Relaxed structures: Mg4Pt5Al

Films of Mg4Pt5Al were cut with (110) or (101) faces. Each has the bulk's composition, and bare surfaces. Indices refer to the conventional cell of the ordered crystal (P4/mmm). On the tetragonal axes of the simpler crystal in which Mg and Al aren't told apart, (110) is of the type {110} and (101) is of the type {501}. The in-plane lattice was held at the bulk's, and all atoms relaxed.

Mg4Pt5Al (P4/mmm), relaxed in PBEsol:
{"group": "P4/mmm", "cell": {"a": 2.922, "c": 17.743}, "sites": [["Al", "1b", 0, 0, 0.5], ["Mg", "2g", 0, 0, 0.1005], ["Mg", "2g", 0, 0, 0.3018], ["Pt", "1c", 0.5, 0.5, 0], ["Pt", "2h", 0.5, 0.5, 0.2016], ["Pt", "2h", 0.5, 0.5, 0.4108]]}

The (110) surface of Mg4Pt5Al (P4/mmm), 8.3 Å film, relaxed in r2SCAN:
40
Lattice="17.6637 0 0 0 4.1574 0 0 0 19.1911" pbc="T T F"
Al 8.832 2.079 6.239
Mg 1.834 2.079 6.33
Mg 5.479 2.079 6.265
Mg 12.184 2.079 6.265
Mg 15.83 2.079 6.33
Pt 3.664 0 6.634
Pt 7.401 0 6.563
Pt 10.263 0 6.563
Pt 14 0 6.634
Pt 0 0 6.694
Mg 5.457 0 8.533
Mg 12.207 0 8.533
Pt 3.659 2.079 8.536
Pt 14.005 2.079 8.536
Mg 1.849 0 8.58
Al 8.832 0 8.601
Mg 15.815 0 8.58
Pt 0 2.079 8.557
Pt 7.265 2.079 8.552
Pt 10.398 2.079 8.552
Pt 0 0 10.634
Pt 7.265 0 10.639
Pt 10.398 0 10.639
Mg 1.849 2.079 10.611
Al 8.832 2.079 10.59
Mg 15.815 2.079 10.611
Pt 3.659 0 10.655
Pt 14.005 0 10.655
Mg 5.457 2.079 10.658
Mg 12.207 2.079 10.658
Pt 0 2.079 12.497
Pt 3.664 2.079 12.557
Pt 7.401 2.079 12.628
Pt 10.263 2.079 12.628
Pt 14 2.079 12.557
Mg 1.834 0 12.861
Mg 5.479 0 12.927
Mg 12.184 0 12.927
Mg 15.83 0 12.861
Al 8.832 0 12.952

The (110) surface of Mg4Pt5Al (P4/mmm), 8.3 Å film, relaxed in PBEsol:
40
Lattice="17.743 0 0 0 4.1329 0 0 0 19.1911" pbc="T T F"
Al 8.872 2.066 6.239
Mg 1.841 2.066 6.339
Mg 5.505 2.066 6.276
Mg 12.238 2.066 6.276
Mg 15.902 2.066 6.339
Pt 7.439 0 6.576
Pt 10.304 0 6.576
Pt 0 0 6.72
Pt 3.678 0 6.665
Pt 14.065 0 6.665
Mg 5.492 0 8.541
Mg 12.251 0 8.541
Pt 3.681 2.066 8.545
Pt 14.062 2.066 8.545
Mg 1.857 0 8.589
Al 8.872 0 8.607
Mg 15.886 0 8.589
Pt 0 2.066 8.566
Pt 7.305 2.066 8.552
Pt 10.438 2.066 8.552
Pt 0 0 10.625
Pt 3.681 0 10.647
Pt 7.305 0 10.639
Pt 10.438 0 10.639
Pt 14.062 0 10.647
Mg 1.857 2.066 10.602
Mg 5.492 2.066 10.65
Al 8.872 2.066 10.584
Mg 12.251 2.066 10.65
Mg 15.886 2.066 10.602
Pt 0 2.066 12.471
Pt 3.678 2.066 12.526
Pt 14.065 2.066 12.526
Pt 7.439 2.066 12.615
Pt 10.304 2.066 12.615
Mg 1.841 0 12.852
Mg 5.505 0 12.916
Mg 12.238 0 12.916
Mg 15.902 0 12.852
Al 8.872 0 12.952

The (101) surface of Mg4Pt5Al (P4/mmm), 8.6 Å film, relaxed in r2SCAN:
30
Lattice="17.9066 0 0 0 2.9397 0 0 0 21.126" pbc="T T F"
Pt 10.373 1.47 6.287
Mg 1.889 0 6.647
Mg 5.331 0 7.218
Pt 14.06 1.47 7.16
Al 8.902 0 7.537
Mg 11.951 0 7.899
Pt 0.086 1.47 7.857
Pt 3.394 1.47 8.295
Mg 15.797 0 8.562
Pt 7.111 1.47 8.615
Pt 10.014 1.47 9.476
Mg 1.45 0 9.634
Pt 13.556 1.47 9.797
Mg 4.843 0 10.08
Al 8.249 0 10.563
Pt 17.202 1.47 10.563
Mg 11.654 0 11.046
Pt 2.941 1.47 11.329
Mg 15.047 0 11.492
Pt 6.484 1.47 11.65
Pt 9.386 1.47 12.511
Mg 0.701 0 12.564
Pt 13.103 1.47 12.831
Mg 4.547 0 13.227
Pt 16.412 1.47 13.269
Al 7.596 0 13.589
Mg 11.166 0 13.908
Pt 2.437 1.47 13.966
Mg 14.608 0 14.479
Pt 6.124 1.47 14.839

The (101) surface of Mg4Pt5Al (P4/mmm), 8.6 Å film, relaxed in PBEsol:
30
Lattice="17.9821 0 0 0 2.9224 0 0 0 21.126" pbc="T T F"
Pt 10.399 1.461 6.308
Mg 1.898 0 6.67
Mg 5.333 0 7.233
Pt 14.093 1.461 7.176
Al 8.9 0 7.536
Mg 11.983 0 7.913
Pt 0.082 1.461 7.886
Pt 3.397 1.461 8.341
Mg 15.855 0 8.554
Pt 7.121 1.461 8.648
Pt 10.035 1.461 9.454
Mg 1.454 0 9.656
Pt 13.597 1.461 9.797
Mg 4.892 0 10.092
Al 8.283 0 10.563
Pt 17.275 1.461 10.563
Mg 11.675 0 11.034
Pt 2.97 1.461 11.329
Mg 15.113 0 11.47
Pt 6.532 1.461 11.672
Pt 9.446 1.461 12.478
Mg 0.712 0 12.572
Pt 13.17 1.461 12.785
Mg 4.584 0 13.213
Pt 16.485 1.461 13.24
Al 7.667 0 13.59
Mg 11.234 0 13.893
Pt 2.474 1.461 13.95
Mg 14.669 0 14.456
Pt 6.168 1.461 14.818
